Relaxed structures: CdZn3Se2Te2

In CdZn3Se2Te2, every Cd atom was replaced by Mg or Hg. Each began in the structure of CdZn3Se2Te2, and the atoms and the lattice relaxed within its symmetry.

CdZn3Se2Te2 (P3m1), relaxed in r2SCAN (our DFT code):
{"group": "P3m1", "cell": {"a": 4.224, "c": 14.052}, "sites": [["Cd", "1a", 0, 0, 0.2625], ["Se", "1a", 0, 0, 0.4501], ["Se", "1a", 0, 0, 0.9327], ["Te", "1c", "2/3", "1/3", 0.1716], ["Te", "1c", "2/3", "1/3", 0.6899], ["Zn", "1a", 0, 0, 0.7579], ["Zn", "1c", "2/3", "1/3", 0.5015], ["Zn", "1c", "2/3", "1/3", 0.9839]]}

CdZn3Se2Te2 (P3m1), relaxed in PBEsol (our DFT code):
{"group": "P3m1", "cell": {"a": 4.19, "c": 13.95}, "sites": [["Cd", "1a", 0, 0, 0.263], ["Se", "1a", 0, 0, 0.4501], ["Se", "1a", 0, 0, 0.933], ["Te", "1c", "2/3", "1/3", 0.1717], ["Te", "1c", "2/3", "1/3", 0.6898], ["Zn", "1a", 0, 0, 0.7579], ["Zn", "1c", "2/3", "1/3", 0.501], ["Zn", "1c", "2/3", "1/3", 0.9835]]}

CdZn3Se2Te2 (P3m1), relaxed in r2SCAN+D3(BJ)+SOC (our DFT code):
{"group": "P3m1", "cell": {"a": 4.195, "c": 13.986}, "sites": [["Cd", "1a", 0, 0, 0.263], ["Se", "1a", 0, 0, 0.4503], ["Se", "1a", 0, 0, 0.9327], ["Te", "1c", "2/3", "1/3", 0.1712], ["Te", "1c", "2/3", "1/3", 0.6897], ["Zn", "1a", 0, 0, 0.7581], ["Zn", "1c", "2/3", "1/3", 0.5014], ["Zn", "1c", "2/3", "1/3", 0.9836]]}

CdZn3Se2Te2 (P3m1), relaxed in LDA (CP2K):
{"group": "P3m1", "cell": {"a": 4.159, "c": 13.86}, "sites": [["Cd", "1a", 0, 0, 0.2634], ["Se", "1a", 0, 0, 0.4505], ["Se", "1a", 0, 0, 0.9329], ["Te", "1c", "2/3", "1/3", 0.1714], ["Te", "1c", "2/3", "1/3", 0.6898], ["Zn", "1a", 0, 0, 0.7579], ["Zn", "1c", "2/3", "1/3", 0.501], ["Zn", "1c", "2/3", "1/3", 0.9832]]}

MgZn3Se2Te2 (P3m1), relaxed in r2SCAN (our DFT code):
{"group": "P3m1", "cell": {"a": 4.206, "c": 13.938}, "sites": [["Mg", "1a", 0, 0, 0.261], ["Se", "1a", 0, 0, 0.4458], ["Se", "1a", 0, 0, 0.9341], ["Te", "1c", "2/3", "1/3", 0.176], ["Te", "1c", "2/3", "1/3", 0.6889], ["Zn", "1a", 0, 0, 0.7581], ["Zn", "1c", "2/3", "1/3", 0.4994], ["Zn", "1c", "2/3", "1/3", 0.9867]]}

MgZn3Se2Te2 (P3m1), relaxed in PBEsol (our DFT code):
{"group": "P3m1", "cell": {"a": 4.174, "c": 13.88}, "sites": [["Mg", "1a", 0, 0, 0.2616], ["Se", "1a", 0, 0, 0.4471], ["Se", "1a", 0, 0, 0.9339], ["Te", "1c", "2/3", "1/3", 0.1745], ["Te", "1c", "2/3", "1/3", 0.689], ["Zn", "1a", 0, 0, 0.7581], ["Zn", "1c", "2/3", "1/3", 0.4998], ["Zn", "1c", "2/3", "1/3", 0.9859]]}

MgZn3Se2Te2 (P3m1), relaxed in r2SCAN+D3(BJ)+SOC (our DFT code):
{"group": "P3m1", "cell": {"a": 4.178, "c": 13.871}, "sites": [["Mg", "1a", 0, 0, 0.2613], ["Se", "1a", 0, 0, 0.4459], ["Se", "1a", 0, 0, 0.9342], ["Te", "1c", "2/3", "1/3", 0.1757], ["Te", "1c", "2/3", "1/3", 0.6887], ["Zn", "1a", 0, 0, 0.7583], ["Zn", "1c", "2/3", "1/3", 0.4992], ["Zn", "1c", "2/3", "1/3", 0.9866]]}

MgZn3Se2Te2 (P3m1), relaxed in LDA (CP2K):
{"group": "P3m1", "cell": {"a": 4.146, "c": 13.784}, "sites": [["Mg", "1a", 0, 0, 0.2614], ["Se", "1a", 0, 0, 0.4476], ["Se", "1a", 0, 0, 0.934], ["Te", "1c", "2/3", "1/3", 0.1742], ["Te", "1c", "2/3", "1/3", 0.6893], ["Zn", "1a", 0, 0, 0.7582], ["Zn", "1c", "2/3", "1/3", 0.4999], ["Zn", "1c", "2/3", "1/3", 0.9853]]}

HgZn3Se2Te2 (P3m1), relaxed in r2SCAN (our DFT code):
{"group": "P3m1", "cell": {"a": 4.227, "c": 14.072}, "sites": [["Hg", "1a", 0, 0, 0.2638], ["Se", "1a", 0, 0, 0.451], ["Se", "1a", 0, 0, 0.9322], ["Te", "1c", "2/3", "1/3", 0.1708], ["Te", "1c", "2/3", "1/3", 0.6898], ["Zn", "1a", 0, 0, 0.7577], ["Zn", "1c", "2/3", "1/3", 0.5014], ["Zn", "1c", "2/3", "1/3", 0.9832]]}

HgZn3Se2Te2 (P3m1), relaxed in PBEsol (our DFT code):
{"group": "P3m1", "cell": {"a": 4.197, "c": 13.967}, "sites": [["Hg", "1a", 0, 0, 0.264], ["Se", "1a", 0, 0, 0.4509], ["Se", "1a", 0, 0, 0.9326], ["Te", "1c", "2/3", "1/3", 0.171], ["Te", "1c", "2/3", "1/3", 0.6898], ["Zn", "1a", 0, 0, 0.7577], ["Zn", "1c", "2/3", "1/3", 0.5011], ["Zn", "1c", "2/3", "1/3", 0.9828]]}

HgZn3Se2Te2 (P3m1), relaxed in r2SCAN+D3(BJ)+SOC (our DFT code):
{"group": "P3m1", "cell": {"a": 4.196, "c": 13.996}, "sites": [["Hg", "1a", 0, 0, 0.2644], ["Se", "1a", 0, 0, 0.4507], ["Se", "1a", 0, 0, 0.9326], ["Te", "1c", "2/3", "1/3", 0.171], ["Te", "1c", "2/3", "1/3", 0.6895], ["Zn", "1a", 0, 0, 0.758], ["Zn", "1c", "2/3", "1/3", 0.5009], ["Zn", "1c", "2/3", "1/3", 0.9829]]}

HgZn3Se2Te2 (P3m1), relaxed in LDA (CP2K):
{"group": "P3m1", "cell": {"a": 4.164, "c": 13.884}, "sites": [["Hg", "1a", 0, 0, 0.2647], ["Se", "1a", 0, 0, 0.4514], ["Se", "1a", 0, 0, 0.9324], ["Te", "1c", "2/3", "1/3", 0.1704], ["Te", "1c", "2/3", "1/3", 0.6898], ["Zn", "1a", 0, 0, 0.7577], ["Zn", "1c", "2/3", "1/3", 0.5012], ["Zn", "1c", "2/3", "1/3", 0.9824]]}

MgZn3Se2Te2 (P3m1), held on the lattice of CdZn3Se2Te2, relaxed in r2SCAN (our DFT code):
{"group": "P3m1", "cell": {"a": 4.224, "c": 14.052}, "sites": [["Mg", "1a", 0, 0, 0.2609], ["Se", "1a", 0, 0, 0.4455], ["Se", "1a", 0, 0, 0.9338], ["Te", "1c", "2/3", "1/3", 0.1759], ["Te", "1c", "2/3", "1/3", 0.689], ["Zn", "1a", 0, 0, 0.7582], ["Zn", "1c", "2/3", "1/3", 0.4997], ["Zn", "1c", "2/3", "1/3", 0.987]]}

MgZn3Se2Te2 (P3m1), held on the lattice of CdZn3Se2Te2, relaxed in PBEsol (our DFT code):
{"group": "P3m1", "cell": {"a": 4.19, "c": 13.95}, "sites": [["Mg", "1a", 0, 0, 0.2614], ["Se", "1a", 0, 0, 0.4469], ["Se", "1a", 0, 0, 0.9337], ["Te", "1c", "2/3", "1/3", 0.1745], ["Te", "1c", "2/3", "1/3", 0.6891], ["Zn", "1a", 0, 0, 0.7581], ["Zn", "1c", "2/3", "1/3", 0.5001], ["Zn", "1c", "2/3", "1/3", 0.986]]}

MgZn3Se2Te2 (P3m1), held on the lattice of CdZn3Se2Te2, relaxed in r2SCAN+D3(BJ)+SOC (our DFT code):
{"group": "P3m1", "cell": {"a": 4.195, "c": 13.986}, "sites": [["Mg", "1a", 0, 0, 0.2612], ["Se", "1a", 0, 0, 0.4456], ["Se", "1a", 0, 0, 0.9339], ["Te", "1c", "2/3", "1/3", 0.1756], ["Te", "1c", "2/3", "1/3", 0.6888], ["Zn", "1a", 0, 0, 0.7584], ["Zn", "1c", "2/3", "1/3", 0.4997], ["Zn", "1c", "2/3", "1/3", 0.9868]]}

MgZn3Se2Te2 (P3m1), held on the lattice of CdZn3Se2Te2, relaxed in LDA (CP2K):
{"group": "P3m1", "cell": {"a": 4.159, "c": 13.861}, "sites": [["Mg", "1a", 0, 0, 0.2613], ["Se", "1a", 0, 0, 0.4475], ["Se", "1a", 0, 0, 0.9338], ["Te", "1c", "2/3", "1/3", 0.1741], ["Te", "1c", "2/3", "1/3", 0.6893], ["Zn", "1a", 0, 0, 0.7583], ["Zn", "1c", "2/3", "1/3", 0.5002], ["Zn", "1c", "2/3", "1/3", 0.9854]]}
